ZrPt2S6 (C2/m)

ZrPt2S6 was derived from SnPt2S6 (C2/m) by replacing Sn by Zr.

Structure relaxed by r2SCAN+D3(BJ) in a DFT program. Relaxed separately: the hybrid HSE06+D3(BJ) and rVV10.

Computing times, on virtual CPUs of a shared AMD EPYC server
Method | k-points | One run
r2SCAN+D3(BJ) | 9×9×9 | 99 s on 2 CPUs
rVV10 | 9×9×9 | 2.7 min on 1 CPU
r2SCAN | 9×9×9 | 69 s on 2 CPUs
HSE06+D3(BJ) | 9×9×9 | 94 s on 16 CPUs
One run is the wall time to compute the 9-atom cell from scratch, at fixed geometry with those k-points, plus any analysis of its bands, orbitals and charges, which differs between methods.

A machine-learned potential finds that this structure, once disturbed, distorts and gains at least 5 meV per atom. Spin-orbit coupling is left out of the properties listed below, though the crystal holds Pt. The formation energy's elemental references include the S8 molecule. HSE06+D3(BJ): In tests on layered crystals, this functional made a layer's own lattice about 1% too small, and put the layers about 3% too close.

data_ZrPt2S6
_symmetry_space_group_name_H-M 'C2/m'
_symmetry_Int_Tables_number 12
_cell_length_a 11.726
_cell_length_b 3.578
_cell_length_c 9.838
_cell_angle_alpha 90
_cell_angle_beta 116.56
_cell_angle_gamma 90
loop_
_atom_site_label
_atom_site_fract_x
_atom_site_fract_y
_atom_site_fract_z
S1 0.0111 0 0.2677
S2 0.3157 0 0.418
S3 0.6726 0 0.0892
Zr1 0 0 0
Pt1 0.6645 0 0.3324

At 0 K, r2SCAN+D3(BJ) finds it unstable, with imaginary vibration at the zone centre (down to 42i cm⁻¹).

Property | Method and value
Band gap (eV) | r2SCAN+D3(BJ) gives 1.19, HSE06+D3(BJ) gives 1.64, rVV10 gives 0.84
Formation energy (eV/atom) | r2SCAN+D3(BJ) gives −0.917, HSE06+D3(BJ) gives −0.918, rVV10 gives −0.824
Volume per atom (Å³) | r2SCAN+D3(BJ) gives 20.51, HSE06+D3(BJ) gives 19.32, rVV10 gives 21.15
Harmonic-mean hole mass (m_e) | r2SCAN+D3(BJ) gives 1.45

In r2SCAN+D3(BJ) the gap is indirect; the valence edge is mainly S p and Pt d; the conduction edge is mainly S p and Pt d.